Relaxed structures: Nb3Rh

The crystal structure of Nb3Rh was changed from Pm-3n to P4/mmm or Fm-3m. The composition was held, and the atoms and the lattice relaxed within each structure's symmetry.

Nb3Rh (Pm-3n), relaxed in vdW-DF3-opt1 (Quantum ESPRESSO):
{"group": "Pm-3n", "cell": {"a": 5.12}, "sites": [["Nb", "6c", 0, 0.5, 0.25], ["Rh", "2a", 0, 0, 0]]}

Nb3Rh (P4/mmm), relaxed in vdW-DF3-opt1 (Quantum ESPRESSO):
{"group": "P4/mmm", "cell": {"a": 4.51, "c": 3.252}, "sites": [["Nb", "1a", 0, 0, 0], ["Nb", "2e", 0, 0.5, 0.5], ["Rh", "1c", 0.5, 0.5, 0]]}

Nb3Rh (P4/mmm), relaxed in LDA (ABINIT):
{"group": "P4/mmm", "cell": {"a": 4.47, "c": 3.223}, "sites": [["Nb", "1a", 0, 0, 0], ["Nb", "2e", 0, 0.5, 0.5], ["Rh", "1c", 0.5, 0.5, 0]]}

Nb3Rh (Fm-3m), relaxed in vdW-DF3-opt1 (Quantum ESPRESSO):
{"group": "Fm-3m", "cell": {"a": 6.41}, "sites": [["Nb", "4a", 0, 0, 0], ["Nb", "8c", 0.25, 0.25, 0.25], ["Rh", "4b", 0, 0, 0.5]]}

Nb3Rh (Fm-3m), relaxed in LDA (ABINIT):
{"group": "Fm-3m", "cell": {"a": 6.352}, "sites": [["Nb", "4a", 0, 0, 0], ["Nb", "8c", 0.25, 0.25, 0.25], ["Rh", "4b", 0, 0, 0.5]]}
